Relaxed structures: TaWMo

The amount of Nb in TaWMo was varied, by putting it in place of one W atom in cells of 27 and 15 atoms. In each cell the atoms and the lattice relaxed.

TaWMo (I4mm), relaxed in PBE+SOC (our DFT code):
{"group": "I4mm", "cell": {"a": 3.207, "c": 9.686}, "sites": [["Mo", "2a", 0, 0, 0.6701], ["Ta", "2a", 0, 0, 0.0011], ["W", "2a", 0, 0, 0.3288]]}

Nb substituting for W in TaWMo (I4mm), 11.1% Nb, relaxed in r2SCAN (our DFT code):
{"group": "I4mm", "cell": {"a": 9.599, "c": 9.667}, "sites": [["Mo", "2a", 0, 0, 0.3287], ["Mo", "8c", 0.1678, 0.1678, 0.8304], ["Mo", "8d", 0, 0.3333, 0.3292], ["Nb", "2a", 0, 0, 0.6727], ["Ta", "2a", 0, 0, 0.9999], ["Ta", "8c", 0.1677, 0.1677, 0.498], ["Ta", "8d", 0, 0.3333, 0.9988], ["W", "8c", 0.1667, 0.1667, 0.1716], ["W", "8d", 0, 0.334, 0.6717]]}

Nb substituting for W in TaWMo (I4mm), 11.1% Nb, relaxed in PBEsol (Quantum ESPRESSO):
{"group": "I4mm", "cell": {"a": 9.54, "c": 9.6}, "sites": [["Mo", "2a", 0, 0, 0.329], ["Mo", "8c", 0.1676, 0.1676, 0.8306], ["Mo", "8d", 0, 0.3333, 0.3297], ["Nb", "2a", 0, 0, 0.6722], ["Ta", "2a", 0, 0, 0.9997], ["Ta", "8c", 0.1676, 0.1676, 0.498], ["Ta", "8d", 0, 0.3333, 0.9987], ["W", "8c", 0.1667, 0.1667, 0.1714], ["W", "8d", 0, 0.334, 0.6715]]}

Nb substituting for W in TaWMo (I4mm), 11.1% Nb, relaxed in PBE+SOC (our DFT code):
{"group": "I4mm", "cell": {"a": 9.639, "c": 9.707}, "sites": [["Mo", "2a", 0, 0, 0.3288], ["Mo", "8c", 0.1677, 0.1677, 0.8305], ["Mo", "8d", 0, 0.3333, 0.3295], ["Nb", "2a", 0, 0, 0.6725], ["Ta", "2a", 0, 0, 0.9997], ["Ta", "8c", 0.1676, 0.1676, 0.4979], ["Ta", "8d", 0, 0.3333, 0.9986], ["W", "8c", 0.1667, 0.1667, 0.1716], ["W", "8d", 0, 0.3341, 0.6716]]}

Nb substituting for W in TaWMo (I4mm), 20% Nb, relaxed in r2SCAN (our DFT code):
{"group": "I4", "cell": {"a": 7.155, "c": 9.674}, "sites": [["Mo", "2a", 0, 0, 0.7288], ["Mo", "8c", 0.1007, 0.3015, 0.2303], ["Nb", "2a", 0, 0, 0.0729], ["Ta", "2a", 0, 0, 0.3996], ["Ta", "8c", 0.1002, 0.3016, 0.8977], ["W", "8c", 0.0995, 0.2998, 0.5716]]}

Nb substituting for W in TaWMo (I4mm), 20% Nb, relaxed in PBEsol (Quantum ESPRESSO):
{"group": "I4", "cell": {"a": 7.112, "c": 9.589}, "sites": [["Mo", "2a", 0, 0, 0.7294], ["Mo", "8c", 0.1005, 0.3012, 0.2307], ["Nb", "2a", 0, 0, 0.072], ["Ta", "2a", 0, 0, 0.3997], ["Ta", "8c", 0.1001, 0.3013, 0.898], ["W", "8c", 0.0995, 0.2999, 0.571]]}

Nb substituting for W in TaWMo (I4mm), 20% Nb, relaxed in PBE+SOC (our DFT code):
{"group": "I4", "cell": {"a": 7.187, "c": 9.707}, "sites": [["Mo", "2a", 0, 0, 0.7291], ["Mo", "8c", 0.1006, 0.3013, 0.2305], ["Nb", "2a", 0, 0, 0.0724], ["Ta", "2a", 0, 0, 0.3996], ["Ta", "8c", 0.1002, 0.3014, 0.8978], ["W", "8c", 0.0994, 0.2998, 0.5714]]}
